Monoclinic TiVSiGe from first principles

The starting structure is that of TiSi (Cmmm), with half of the Ti replaced by V and half of the Si replaced by Ge in one ordered arrangement.

How was it computed?
Structure relaxed by PBEsol in a DFT program. Also run on that structure: r2SCAN. Relaxed separately: the machine-learned potential PET-MAD-S 1.6.

Computing times, on virtual CPUs of a shared Intel Xeon (Granite Rapids) server
Method | k-points | One run
PBEsol | 13×10×7 | 2.7 min on 1 CPU
r2SCAN | 13×10×7 | 3.5 min on 2 CPUs
PET-MAD-S 1.6 | n/a | under 1 s on 1 CPU
One run is the wall time to compute the 4-atom cell from scratch, at fixed geometry with those k-points, plus any analysis of its bands, orbitals and charges, which differs between methods.

The density of states is a broadened average over interpolated bands, and can be 20% or more from the value at the Fermi level itself. The Fermi velocity is from interpolated bands, which at times puts it 10 to 20% too low.

What does the calculation predict?
Formation energy (eV/atom): PBEsol gives −0.415, PET-MAD-S 1.6 gives −0.330
Volume per atom (Å³): PBEsol gives 14.12, PET-MAD-S 1.6 gives 14.39
Bulk modulus (GPa): PET-MAD-S 1.6 gives 132
Density of states at E_F (states/eV per atom): PBEsol gives 0.66, r2SCAN gives 0.58
Highest phonon at Γ (cm⁻¹): PBEsol gives 382, PET-MAD-S 1.6 gives 369
Mean Fermi velocity (10⁵ m/s): PBEsol gives 3.4, r2SCAN gives 3.7

It has no band gap in PBEsol, and the states at the Fermi level are mainly V d and Ti d.

What is known of its stability?
At 0 K, PBEsol finds no imaginary vibration at the zone centre, though PET-MAD-S 1.6 finds it unstable, with imaginary vibration in a supercell of 64 atoms (down to 62i cm⁻¹).

Where are the atoms?
The crystal is monoclinic, Pm (No. 6), with a = 2.800 Å, b = 3.665 Å, c = 5.647 Å, β = 102.9°. Its sites are Si 1b (0.004, 1/2, 0.986); Ti 1a (0.489, 0, 0.243); V 1a (0.503, 0, 0.762); Ge 1b (0.004, 1/2, 0.509).